Relaxed structures: FeCoPt4Ni4

Films of FeCoPt4Ni4 with (110) faces were cut to different thicknesses. Each has the bulk's composition, and bare surfaces. The in-plane lattice was held at the bulk's, and all atoms relaxed.

The (110) surface of FeCoPt4Ni4 (P4mm), 3.8 Å film, spin-polarized, relaxed in r2SCAN:
20
Lattice="17.5896 0 0 0 3.817 0 0 0 14.8763" pbc="T T F"
Fe 10.544 1.909 6.17
Pt 3.726 1.909 6.517
Pt 7.377 1.909 6.491
Pt 13.66 1.909 6.493
Pt 17.471 1.909 6.532
Co 5.534 0 6.554
Ni 1.765 0 6.659
Ni 9.215 0 6.663
Ni 11.858 0 6.657
Ni 15.593 0 6.655
Ni 1.765 1.909 8.217
Ni 9.215 1.909 8.213
Ni 11.858 1.909 8.22
Ni 15.593 1.909 8.221
Pt 17.471 0 8.344
Co 5.534 1.909 8.322
Pt 3.726 0 8.359
Pt 7.377 0 8.385
Pt 13.66 0 8.383
Fe 10.544 0 8.706

The (110) surface of FeCoPt4Ni4 (P4mm), 3.8 Å film, spin-polarized, relaxed in PBEsol:
20
Lattice="17.7651 0 0 0 3.7527 0 0 0 14.8763" pbc="T T F"
Fe 10.685 1.876 6.337
Pt 3.594 1.876 6.528
Pt 7.406 1.876 6.503
Pt 13.958 1.876 6.505
Pt 17.654 1.876 6.524
Ni 1.732 0 6.627
Ni 9.253 0 6.641
Ni 12.12 0 6.643
Ni 15.803 0 6.635
Co 5.502 0 6.718
Ni 1.732 1.876 8.25
Co 5.502 1.876 8.158
Ni 9.253 1.876 8.235
Ni 12.12 1.876 8.234
Ni 15.803 1.876 8.242
Pt 3.594 0 8.349
Pt 7.406 0 8.373
Pt 13.958 0 8.372
Pt 17.654 0 8.353
Fe 10.685 0 8.539

The (110) surface of FeCoPt4Ni4 (P4mm), 5.6 Å film, spin-polarized, relaxed in r2SCAN:
30
Lattice="17.5896 0 0 0 3.817 0 0 0 16.7525" pbc="T T F"
Fe 10.579 1.909 6.392
Co 5.406 0 6.512
Ni 15.689 0 6.486
Pt 3.553 1.909 6.494
Pt 7.255 1.909 6.473
Pt 13.858 1.909 6.492
Pt 17.516 1.909 6.51
Ni 1.735 0 6.571
Ni 9.065 0 6.598
Ni 12.059 0 6.595
Pt 3.609 0 8.376
Pt 7.2 0 8.376
Fe 10.561 0 8.376
Pt 13.948 0 8.376
Pt 17.522 0 8.376
Ni 1.73 1.909 8.376
Co 5.405 1.909 8.376
Ni 9.087 1.909 8.376
Ni 12.054 1.909 8.376
Ni 15.681 1.909 8.376
Ni 1.735 0 10.181
Co 5.406 0 10.241
Ni 9.065 0 10.155
Ni 12.059 0 10.158
Pt 17.516 1.909 10.242
Ni 15.689 0 10.267
Pt 3.553 1.909 10.259
Pt 7.255 1.909 10.28
Pt 13.858 1.909 10.261
Fe 10.579 1.909 10.36

The (110) surface of FeCoPt4Ni4 (P4mm), 5.6 Å film, spin-polarized, relaxed in PBEsol:
30
Lattice="17.7651 0 0 0 3.7527 0 0 0 16.7525" pbc="T T F"
Pt 3.571 1.876 6.505
Pt 7.179 1.876 6.491
Pt 14.144 1.876 6.507
Pt 17.741 1.876 6.51
Ni 1.768 0 6.567
Co 5.372 0 6.559
Ni 15.951 0 6.569
Fe 10.658 1.876 6.649
Ni 9.032 0 6.66
Ni 12.295 0 6.677
Pt 3.591 0 8.376
Pt 7.152 0 8.376
Fe 10.649 0 8.376
Pt 14.156 0 8.376
Pt 17.747 0 8.376
Ni 1.772 1.876 8.376
Co 5.382 1.876 8.376
Ni 9.008 1.876 8.376
Ni 12.305 1.876 8.376
Ni 15.941 1.876 8.376
Ni 9.032 0 10.092
Ni 12.295 0 10.075
Fe 10.658 1.876 10.104
Ni 1.768 0 10.185
Co 5.372 0 10.194
Ni 15.951 0 10.183
Pt 3.571 1.876 10.248
Pt 14.144 1.876 10.245
Pt 17.741 1.876 10.242
Pt 7.179 1.876 10.261

The (110) surface of FeCoPt4Ni4 (P4mm), 7.5 Å film, spin-polarized, relaxed in r2SCAN:
40
Lattice="17.5896 0 0 0 3.817 0 0 0 18.6288" pbc="T T F"
Pt 7.245 1.909 6.45
Fe 10.57 1.909 6.371
Co 5.399 0 6.521
Ni 15.701 0 6.528
Pt 3.57 1.909 6.478
Pt 13.872 1.909 6.454
Pt 17.53 1.909 6.477
Ni 1.726 0 6.555
Ni 9.074 0 6.583
Ni 12.074 0 6.619
Ni 1.728 1.909 8.32
Co 5.39 1.909 8.302
Ni 9.058 1.909 8.308
Ni 12.075 1.909 8.326
Ni 15.706 1.909 8.321
Pt 3.564 0 8.378
Pt 7.205 0 8.358
Fe 10.556 0 8.397
Pt 13.94 0 8.355
Pt 17.502 0 8.352
Fe 10.556 1.909 10.232
Ni 1.728 0 10.309
Co 5.39 0 10.327
Ni 9.058 0 10.32
Ni 12.075 0 10.303
Ni 15.706 0 10.308
Pt 3.564 1.909 10.251
Pt 7.205 1.909 10.271
Pt 13.94 1.909 10.274
Pt 17.502 1.909 10.277
Ni 9.074 1.909 12.046
Ni 12.074 1.909 12.01
Ni 1.726 1.909 12.074
Co 5.399 1.909 12.108
Ni 15.701 1.909 12.101
Pt 3.57 0 12.15
Pt 7.245 0 12.179
Pt 13.872 0 12.174
Pt 17.53 0 12.152
Fe 10.57 0 12.258

The (110) surface of FeCoPt4Ni4 (P4mm), 7.5 Å film, spin-polarized, relaxed in PBEsol:
40
Lattice="17.7651 0 0 0 3.7527 0 0 0 18.6288" pbc="T T F"
Pt 3.525 1.876 6.49
Pt 7.262 1.876 6.49
Pt 14.105 1.876 6.486
Pt 17.74 1.876 6.485
Ni 1.749 0 6.586
Co 5.377 0 6.586
Ni 15.938 0 6.557
Ni 9.088 0 6.719
Ni 12.264 0 6.717
Fe 10.659 1.876 6.656
Co 5.379 1.876 8.229
Ni 15.935 1.876 8.332
Pt 3.595 0 8.38
Pt 7.152 0 8.372
Pt 14.161 0 8.37
Pt 17.718 0 8.372
Ni 1.756 1.876 8.373
Ni 9.027 1.876 8.4
Ni 12.311 1.876 8.379
Fe 10.676 0 8.471
Ni 9.027 0 10.229
Pt 3.595 1.876 10.249
Fe 10.676 1.876 10.158
Ni 1.756 0 10.256
Ni 12.311 0 10.25
Ni 15.935 0 10.297
Pt 7.152 1.876 10.256
Pt 14.161 1.876 10.259
Pt 17.718 1.876 10.257
Co 5.379 0 10.4
Ni 9.088 1.876 11.91
Ni 12.264 1.876 11.912
Fe 10.659 0 11.973
Ni 1.749 1.876 12.042
Co 5.377 1.876 12.043
Pt 3.525 0 12.139
Pt 7.262 0 12.139
Pt 14.105 0 12.142
Pt 17.74 0 12.144
Ni 15.938 1.876 12.072
